Relaxed structures: CaCuO2

In CaCuO2, a fraction x of the Cu atoms was replaced by Co. Every composition used one cell of 8 atoms with 2 of these sites, and the atoms and the lattice relaxed.

CaCuO2 (Cmmm), relaxed in r2SCAN:
{"group": "Cmmm", "cell": {"a": 6.711, "b": 9.234, "c": 3.101}, "sites": [["Ca", "4e", 0.25, 0.25, 0], ["Cu", "2c", 0, 0.5, 0.5], ["Cu", "2d", 0, 0, 0.5], ["O", "4g", 0.1801, 0, 0], ["O", "4j", 0, 0.2983, 0.5]]}

CaCuO2 (Cmmm), relaxed in PBEsol:
{"group": "Cmmm", "cell": {"a": 6.663, "b": 9.192, "c": 3.096}, "sites": [["Ca", "4e", 0.25, 0.25, 0], ["Cu", "2c", 0, 0.5, 0.5], ["Cu", "2d", 0, 0, 0.5], ["O", "4g", 0.1797, 0, 0], ["O", "4j", 0, 0.2982, 0.5]]}

CaCuO2 (Cmmm), relaxed in r2SCAN+rVV10:
{"group": "Cmmm", "cell": {"a": 6.677, "b": 9.2, "c": 3.091}, "sites": [["Ca", "4e", 0.25, 0.25, 0], ["Cu", "2c", 0, 0.5, 0.5], ["Cu", "2d", 0, 0, 0.5], ["O", "4g", 0.1813, 0, 0], ["O", "4j", 0, 0.2977, 0.5]]}

Ca2CoCuO4 (Cmmm), spin-polarized, unstable to distortion according to a learned potential, relaxed in PBEsol:
{"group": "Cmmm", "cell": {"a": 6.417, "b": 9.304, "c": 3.124}, "sites": [["Ca", "4e", 0.25, 0.25, 0], ["Co", "2c", 0, 0.5, 0.5], ["Cu", "2d", 0, 0, 0.5], ["O", "4g", 0.207, 0, 0], ["O", "4j", 0, 0.3005, 0.5]]}

Ca2CoCuO4 (Cmmm), spin-polarized, unstable to distortion according to a learned potential, relaxed in r2SCAN+rVV10 (doubtful):
{"group": "Cmmm", "cell": {"a": 6.394, "b": 9.396, "c": 3.132}, "sites": [["Ca", "4e", 0.25, 0.25, 0], ["Co", "2c", 0, 0.5, 0.5], ["Cu", "2d", 0, 0, 0.5], ["O", "4g", 0.2079, 0, 0], ["O", "4j", 0, 0.2971, 0.5]]}

CaCoO2 (Cmmm), spin-polarized, unstable to distortion according to a learned potential, relaxed in PBEsol (doubtful):
{"group": "Cmmm", "cell": {"a": 6.77, "b": 9.297, "c": 3.007}, "sites": [["Ca", "4e", 0.25, 0.25, 0], ["Co", "2c", 0, 0.5, 0.5], ["Co", "2d", 0, 0, 0.5], ["O", "4g", 0.1737, 0, 0], ["O", "4j", 0, 0.3062, 0.5]]}

CaCoO2 (Cmmm), spin-polarized, unstable to distortion according to a learned potential, relaxed in r2SCAN+rVV10:
{"group": "Cmmm", "cell": {"a": 6.525, "b": 9.105, "c": 3.166}, "sites": [["Ca", "4e", 0.25, 0.25, 0], ["Co", "2c", 0, 0.5, 0.5], ["Co", "2d", 0, 0, 0.5], ["O", "4g", 0.2141, 0, 0], ["O", "4j", 0, 0.2836, 0.5]]}
